Crystal record: K3SbBi2O9 (P4/mmm)

K3SbBi2O9 was modelled from K3TaNb2O9 (P4/mmm; itself made from KNbO3 by substitution) by replacing Nb by Bi, then replacing Ta by Sb.

The geometry is from PBEsol (VASP, 520 eV cutoff) under symmetry constraints. Values from the machine-learned potential PET-OMat-S and r2SCAN (GPAW) follow a separate relaxation.

Computing times, on virtual CPUs of a shared server
Method | k-points | One run
PBEsol (VASP) | 8×8×3 | not given
r2SCAN (GPAW) | 8×8×3 | 8.8 min on 8 CPUs
PET-OMat-S | n/a | under 1 s on 1 CPU
One run is the wall time to compute the 15-atom cell from scratch, at fixed geometry with those k-points, plus any analysis of its bands, orbitals and charges, which differs between methods.

The density of states is a broadened average over interpolated bands, and can be 20% or more from the value at the Fermi level itself. The orbitals' densities at the program's own Fermi level add up to more than the PBEsol density of states. Two such values in three are over 10% too low, and some by half.

Property | Method and value
Formation energy (eV/atom) | PBEsol gives −1.305
Volume per atom (Å³) | PBEsol gives 14.17, PET-OMat-S gives 14.98, r2SCAN gives 13.89
Bulk modulus (GPa) | PET-OMat-S gives 83
Density of states within 0.4 eV of E_F (states/eV per atom) | PBEsol gives 0.23, r2SCAN gives 0.15

It has no band gap in PBEsol, and the states at the Fermi level are mainly O p.

At 0 K, PET-OMat-S finds it unstable, with imaginary vibration in a supercell of 60 atoms (down to 128i cm⁻¹).

The crystal is tetragonal (P4/mmm). Its primitive cell in POSCAR format:
K3SbBi2O9
1.0
0 2.9245 -2.9245
0 2.9245 2.9245
12.4234 0 0
O K Bi Sb
9 3 2 1
Direct
0 0.5 0
0.5 0 0
0.5 0.5 0.8426
0 0.5 0.3292
0.5 0 0.3292
0.5 0.5 0.1574
0 0.5 0.6708
0.5 0 0.6708
0.5 0.5 0.5
0 0 0.8385
0 0 0.1615
0 0 0.5
0.5 0.5 0.3302
0.5 0.5 0.6698
0.5 0.5 0